Relaxed structures: InGa2Sb3

Films of InGa2Sb3 with (010) faces were cut to different thicknesses. Each has the bulk's composition, and bare surfaces. Indices refer to the conventional cell of the ordered crystal (Imm2). On the cubic axes of the simpler crystal in which Ga and In aren't told apart, (010) is of the type {110}. The in-plane lattice was held at the bulk's, and all atoms relaxed.

InGa2Sb3 (Cm), relaxed in r2SCAN (VASP):
{"group": "Cm", "cell": {"a": 7.683, "b": 13.3, "c": 4.442, "beta": 125.32}, "sites": [["Ga", "4b", 0.4998, 0.1687, 0.9998], ["In", "2a", 0.0006, 0, 0.0007], ["Sb", "2a", 0.227, 0.5, 0.227], ["Sb", "4b", 0.2614, 0.174, 0.2613]]}

The (010) surface of InGa2Sb3 (Cm), 6.7 Å film, relaxed in r2SCAN (VASP):
6
Lattice="4.4417 0 0 0 6.2664 0 0 0 17.6802" pbc="T T F"
Sb 2.221 1.517 6.277
Ga 0 0.259 7.03
In 2.221 2.825 8.84
Sb 0 4.588 8.84
Ga 0 0.259 10.65
Sb 2.221 1.517 11.403

The (010) surface of InGa2Sb3 (Cm), 6.7 Å film, relaxed in PBE (VASP):
6
Lattice="4.4993 -0.0002 0 -0.0003 6.3469 0 0 0 17.6802" pbc="T T F"
Sb 2.25 1.54 6.25
Ga 0 0.264 7.01
In 2.249 2.857 8.84
Sb 0 4.641 8.84
Ga 0 0.264 10.67
Sb 2.25 1.54 11.43

The (010) surface of InGa2Sb3 (Cm), 13.5 Å film, relaxed in r2SCAN (VASP):
12
Lattice="4.4417 0 0 0 6.2664 0 0 0 24.4201" pbc="T T F"
Sb 2.221 1.572 6.283
Ga 0 0.376 7.139
In 2.221 2.997 8.76
Sb 0 4.717 8.937
Sb 2.221 1.405 11.136
Ga 0 6.166 11.186
Ga 2.221 3.033 13.234
Sb 0 4.538 13.284
Sb 2.221 1.584 15.483
In 0 6.13 15.66
Ga 2.221 3.509 17.281
Sb 0 4.705 18.137

The (010) surface of InGa2Sb3 (Cm), 13.5 Å film, relaxed in PBE (VASP):
12
Lattice="4.4993 -0.0002 0 -0.0003 6.3469 0 0 0 24.4201" pbc="T T F"
Sb 2.25 1.591 6.213
Ga 0 0.382 7.081
In 2.249 3.037 8.712
Sb 0 4.774 8.902
Sb 2.25 1.424 11.115
Ga 0 6.245 11.178
Ga 2.25 3.072 13.242
Sb 0 4.598 13.305
Sb 2.25 1.6 15.518
In 0 6.211 15.708
Ga 2.249 3.555 17.339
Sb 0 4.765 18.207

The (010) surface of InGa2Sb3 (Cm), 20.2 Å film, relaxed in r2SCAN (VASP):
18
Lattice="4.4417 0 0 0 6.2664 0 0 0 31.1601" pbc="T T F"
Sb 2.221 1.625 6.337
Ga 0 0.419 7.172
In 2.221 3.03 8.828
Sb 0 4.753 8.959
Sb 2.221 1.436 11.205
Ga 0 6.196 11.201
Ga 2.221 3.055 13.321
Sb 0 4.551 13.279
Sb 2.221 1.64 15.58
In 0 6.194 15.58
Ga 2.221 3.055 17.839
Sb 0 4.551 17.881
Sb 2.221 1.436 19.955
Ga 0 6.196 19.959
Sb 0 4.753 22.201
In 2.221 3.03 22.332
Ga 0 0.419 23.988
Sb 2.221 1.625 24.823

The (010) surface of InGa2Sb3 (Cm), 20.2 Å film, relaxed in PBE (VASP):
18
Lattice="4.4993 -0.0002 0 -0.0003 6.3469 0 0 0 31.1601" pbc="T T F"
Sb 2.25 1.639 6.226
Ga 0.001 0.418 7.069
In 2.25 3.066 8.739
Sb 0 4.806 8.881
Sb 2.249 1.459 11.147
Ga -0.001 6.281 11.145
Ga 2.249 3.099 13.294
Sb -0.001 4.616 13.253
Sb 2.249 1.661 15.58
In 4.498 6.279 15.58
Ga 2.249 3.099 17.866
Sb -0.001 4.616 17.908
Sb 2.249 1.459 20.013
Ga -0.001 6.281 20.015
Sb 0 4.806 22.279
In 2.25 3.066 22.421
Ga 0.001 0.418 24.091
Sb 2.25 1.639 24.934
